Relaxed structures: TiPt3SSe7

One point defect at a time was put into TiPt3SSe7: Se vacancy (site 1 of 7); Se vacancy (site 5 of 7); Se vacancy (site 6 of 7). The perfect cell has 24 atoms. Its lattice was held, and the atoms relaxed.

TiPt3SSe7 (Pm), relaxed in PBE+D3(BJ) (VASP):
{"group": "Pm", "cell": {"a": 6.287, "b": 3.669, "c": 10.431, "beta": 90.1}, "sites": [["Pt", "1a", 0.0006, 0, 0.9936], ["Pt", "1a", 0.025, 0, 0.5089], ["Pt", "1b", 0.5012, 0.5, 0.0002], ["S", "1b", 0.1669, 0.5, 0.6429], ["Se", "1a", 0.3407, 0, 0.8686], ["Se", "1a", 0.3454, 0, 0.3482], ["Se", "1a", 0.6677, 0, 0.6296], ["Se", "1a", 0.6725, 0, 0.1285], ["Se", "1b", 0.1602, 0.5, 0.1241], ["Se", "1b", 0.83, 0.5, 0.8671], ["Se", "1b", 0.8394, 0.5, 0.3865], ["Ti", "1b", 0.4504, 0.5, 0.502]]}

A neutral Se vacancy (site 1 of 7) in TiPt3SSe7 (Pm), 24-atom cell, relaxed in PBE+D3(BJ) (VASP):
23
Lattice="-6.2873 3.669 0.0052 6.2873 3.669 -0.0052 0.0094 -3.669 -10.4314" pbc="T T T"
Pt -0.013 -0.009 -10.403
Pt 6.274 0.009 -10.408
Se -2.155 0.009 -9.078
Se 4.132 -0.009 -9.083
Se 1.047 1.835 -9.065
S -1.016 1.835 -6.669
S 5.305 1.835 -6.708
Se 2.107 -0.011 -6.561
Se 2.107 3.68 -6.561
Pt -0.132 0.002 -5.279
Ti 3.48 1.835 -5.281
Pt -0.132 3.667 -5.279
Ti -2.818 1.835 -5.219
Se -5.285 1.835 -3.978
Se 1.035 1.835 -4.006
Se -2.147 -0.019 -3.628
Se -2.147 3.688 -3.628
Se -1.011 1.835 -1.279
Se 2.033 3.649 -1.331
Se -4.255 3.689 -1.325
Se -1.016 5.504 -1.309
Pt 3.101 1.835 -0.044
Pt 3.112 5.504 -0.02

A neutral Se vacancy (site 5 of 7) in TiPt3SSe7 (Pm), 24-atom cell, relaxed in PBE+D3(BJ) (VASP):
23
Lattice="-6.2873 3.669 0.0052 6.2873 3.669 -0.0052 0.0094 -3.669 -10.4314" pbc="T T T"
Pt 0.018 0 -10.416
Pt 0.026 3.669 -10.388
Se 1.099 -1.823 -9.074
Se 4.164 0 -9.087
Se 1.099 1.823 -9.074
S -1.041 1.819 -6.679
S 5.246 1.85 -6.684
Se 2.07 3.669 -6.556
Se 2.078 0 -6.531
Pt -0.176 0 -5.25
Pt -0.151 3.669 -5.284
Ti -2.84 1.822 -5.243
Ti 3.447 1.847 -5.248
Se -5.286 1.822 -3.985
Se 1.001 1.847 -3.99
Se -2.167 3.669 -3.644
Se 4.053 3.669 -3.605
Se 2.069 3.669 -1.394
Se -1.005 1.848 -1.283
Se -4.184 3.669 -1.32
Se -1.005 5.49 -1.283
Pt -3.134 1.831 -0.051
Pt 3.154 1.838 -0.056

A neutral Se vacancy (site 6 of 7) in TiPt3SSe7 (Pm), 24-atom cell, relaxed in PBE+D3(BJ) (VASP):
23
Lattice="-6.2873 3.669 0.0052 6.2873 3.669 -0.0052 0.0094 -3.669 -10.4314" pbc="T T T"
Pt -3.117 1.841 -10.401
Pt 3.17 1.828 -10.406
Pt 0.032 3.669 -10.36
Pt 0.059 0 -10.331
Se 1.111 -1.821 -9.066
Se -2.095 0 -9.064
Se 4.155 0 -9.09
Se 1.111 1.821 -9.066
S -1.071 1.817 -6.715
S 5.216 1.852 -6.72
Se 2.063 0 -6.558
Se 2.094 3.669 -6.588
Pt -0.194 0 -5.305
Pt -0.171 3.669 -5.338
Ti -2.849 1.826 -5.227
Ti 3.438 1.843 -5.232
Se -5.307 1.839 -4.037
Se 0.981 1.83 -4.042
Se -2.166 3.669 -3.644
Se 4.044 3.669 -3.613
Se -0.975 1.848 -1.285
Se -4.196 3.669 -1.33
Se -0.975 5.49 -1.285
